Relaxed structures: SnSi5

In SnSi5, every Sn atom was replaced by C or Ge. Each began in the structure of SnSi5, and the atoms and the lattice relaxed within its symmetry.

SnSi5 (P3m1), relaxed in LDA (CP2K):
{"group": "P3m1", "cell": {"a": 3.911, "c": 19.477}, "sites": [["Si", "1b", "1/3", "2/3", 0.1449], ["Si", "1b", "1/3", "2/3", 0.3657], ["Si", "1b", "1/3", "2/3", 0.4866], ["Si", "1b", "1/3", "2/3", 0.6837], ["Si", "1b", "1/3", "2/3", 0.8045], ["Si", "1c", "2/3", "1/3", 0.328], ["Si", "1c", "2/3", "1/3", 0.5247], ["Si", "1c", "2/3", "1/3", 0.6455], ["Si", "1c", "2/3", "1/3", 0.8428], ["Si", "1c", "2/3", "1/3", 0.9627], ["Sn", "1b", "1/3", "2/3", 0.0146], ["Sn", "1c", "2/3", "1/3", 0.1964]]}

CSi5 (P3m1), relaxed in r2SCAN (VASP):
{"group": "P3m1", "cell": {"a": 3.58, "c": 18.005}, "sites": [["C", "1b", "1/3", "2/3", 0.0381], ["C", "1c", "2/3", "1/3", 0.1751], ["Si", "1b", "1/3", "2/3", 0.1435], ["Si", "1b", "1/3", "2/3", 0.3342], ["Si", "1b", "1/3", "2/3", 0.4639], ["Si", "1b", "1/3", "2/3", 0.6954], ["Si", "1b", "1/3", "2/3", 0.8255], ["Si", "1c", "2/3", "1/3", 0.007], ["Si", "1c", "2/3", "1/3", 0.2819], ["Si", "1c", "2/3", "1/3", 0.5147], ["Si", "1c", "2/3", "1/3", 0.6447], ["Si", "1c", "2/3", "1/3", 0.8762]]}

CSi5 (P3m1), relaxed in PBEsol (VASP):
{"group": "P3m1", "cell": {"a": 3.563, "c": 18.012}, "sites": [["C", "1b", "1/3", "2/3", 0.0383], ["C", "1c", "2/3", "1/3", 0.1734], ["Si", "1b", "1/3", "2/3", 0.1437], ["Si", "1b", "1/3", "2/3", 0.3332], ["Si", "1b", "1/3", "2/3", 0.4625], ["Si", "1b", "1/3", "2/3", 0.6964], ["Si", "1b", "1/3", "2/3", 0.8261], ["Si", "1c", "2/3", "1/3", 0.0095], ["Si", "1c", "2/3", "1/3", 0.2796], ["Si", "1c", "2/3", "1/3", 0.5147], ["Si", "1c", "2/3", "1/3", 0.6442], ["Si", "1c", "2/3", "1/3", 0.8784]]}

CSi5 (P3m1), relaxed in LDA (CP2K):
{"group": "P3m1", "cell": {"a": 3.532, "c": 17.865}, "sites": [["C", "1b", "1/3", "2/3", 0.0383], ["C", "1c", "2/3", "1/3", 0.1742], ["Si", "1b", "1/3", "2/3", 0.1437], ["Si", "1b", "1/3", "2/3", 0.3336], ["Si", "1b", "1/3", "2/3", 0.4629], ["Si", "1b", "1/3", "2/3", 0.6961], ["Si", "1b", "1/3", "2/3", 0.8258], ["Si", "1c", "2/3", "1/3", 0.0085], ["Si", "1c", "2/3", "1/3", 0.2803], ["Si", "1c", "2/3", "1/3", 0.5147], ["Si", "1c", "2/3", "1/3", 0.6443], ["Si", "1c", "2/3", "1/3", 0.8776]]}

GeSi5 (P3m1), relaxed in r2SCAN (VASP):
{"group": "P3m1", "cell": {"a": 3.853, "c": 19.123}, "sites": [["Ge", "1b", "1/3", "2/3", 0.0197], ["Ge", "1c", "2/3", "1/3", 0.1891], ["Si", "1b", "1/3", "2/3", 0.1456], ["Si", "1b", "1/3", "2/3", 0.3563], ["Si", "1b", "1/3", "2/3", 0.4803], ["Si", "1b", "1/3", "2/3", 0.687], ["Si", "1b", "1/3", "2/3", 0.811], ["Si", "1c", "2/3", "1/3", 0.3153], ["Si", "1c", "2/3", "1/3", 0.5217], ["Si", "1c", "2/3", "1/3", 0.6457], ["Si", "1c", "2/3", "1/3", 0.8523], ["Si", "1c", "2/3", "1/3", 0.976]]}

GeSi5 (P3m1), relaxed in PBEsol (VASP):
{"group": "P3m1", "cell": {"a": 3.851, "c": 19.09}, "sites": [["Ge", "1b", "1/3", "2/3", 0.0197], ["Ge", "1c", "2/3", "1/3", 0.1891], ["Si", "1b", "1/3", "2/3", 0.1456], ["Si", "1b", "1/3", "2/3", 0.3563], ["Si", "1b", "1/3", "2/3", 0.4804], ["Si", "1b", "1/3", "2/3", 0.6869], ["Si", "1b", "1/3", "2/3", 0.811], ["Si", "1c", "2/3", "1/3", 0.3154], ["Si", "1c", "2/3", "1/3", 0.5217], ["Si", "1c", "2/3", "1/3", 0.6457], ["Si", "1c", "2/3", "1/3", 0.8522], ["Si", "1c", "2/3", "1/3", 0.9759]]}

GeSi5 (P3m1), relaxed in LDA (CP2K):
{"group": "P3m1", "cell": {"a": 3.815, "c": 18.932}, "sites": [["Ge", "1b", "1/3", "2/3", 0.0199], ["Ge", "1c", "2/3", "1/3", 0.1889], ["Si", "1b", "1/3", "2/3", 0.1456], ["Si", "1b", "1/3", "2/3", 0.3561], ["Si", "1b", "1/3", "2/3", 0.4802], ["Si", "1b", "1/3", "2/3", 0.6871], ["Si", "1b", "1/3", "2/3", 0.8111], ["Si", "1c", "2/3", "1/3", 0.315], ["Si", "1c", "2/3", "1/3", 0.5216], ["Si", "1c", "2/3", "1/3", 0.6457], ["Si", "1c", "2/3", "1/3", 0.8525], ["Si", "1c", "2/3", "1/3", 0.9763]]}

GeSi5 (P3m1), held on the lattice of SnSi5, relaxed in r2SCAN (VASP):
{"group": "P3m1", "cell": {"a": 3.956, "c": 19.732}, "sites": [["Ge", "1b", "1/3", "2/3", 0.0195], ["Ge", "1c", "2/3", "1/3", 0.189], ["Si", "1b", "1/3", "2/3", 0.1456], ["Si", "1b", "1/3", "2/3", 0.3566], ["Si", "1b", "1/3", "2/3", 0.4805], ["Si", "1b", "1/3", "2/3", 0.6871], ["Si", "1b", "1/3", "2/3", 0.8109], ["Si", "1c", "2/3", "1/3", 0.3155], ["Si", "1c", "2/3", "1/3", 0.5218], ["Si", "1c", "2/3", "1/3", 0.6457], ["Si", "1c", "2/3", "1/3", 0.8522], ["Si", "1c", "2/3", "1/3", 0.9758]]}

GeSi5 (P3m1), held on the lattice of SnSi5, relaxed in PBEsol (VASP):
{"group": "P3m1", "cell": {"a": 3.947, "c": 19.675}, "sites": [["Ge", "1b", "1/3", "2/3", 0.0194], ["Ge", "1c", "2/3", "1/3", 0.1891], ["Si", "1b", "1/3", "2/3", 0.1456], ["Si", "1b", "1/3", "2/3", 0.3566], ["Si", "1b", "1/3", "2/3", 0.4805], ["Si", "1b", "1/3", "2/3", 0.687], ["Si", "1b", "1/3", "2/3", 0.8108], ["Si", "1c", "2/3", "1/3", 0.3156], ["Si", "1c", "2/3", "1/3", 0.5218], ["Si", "1c", "2/3", "1/3", 0.6457], ["Si", "1c", "2/3", "1/3", 0.8521], ["Si", "1c", "2/3", "1/3", 0.9757]]}

GeSi5 (P3m1), held on the lattice of SnSi5, relaxed in LDA (CP2K):
{"group": "P3m1", "cell": {"a": 3.911, "c": 19.477}, "sites": [["Ge", "1b", "1/3", "2/3", 0.0196], ["Ge", "1c", "2/3", "1/3", 0.1888], ["Si", "1b", "1/3", "2/3", 0.1456], ["Si", "1b", "1/3", "2/3", 0.3563], ["Si", "1b", "1/3", "2/3", 0.4803], ["Si", "1b", "1/3", "2/3", 0.6871], ["Si", "1b", "1/3", "2/3", 0.811], ["Si", "1c", "2/3", "1/3", 0.3152], ["Si", "1c", "2/3", "1/3", 0.5217], ["Si", "1c", "2/3", "1/3", 0.6457], ["Si", "1c", "2/3", "1/3", 0.8524], ["Si", "1c", "2/3", "1/3", 0.9761]]}
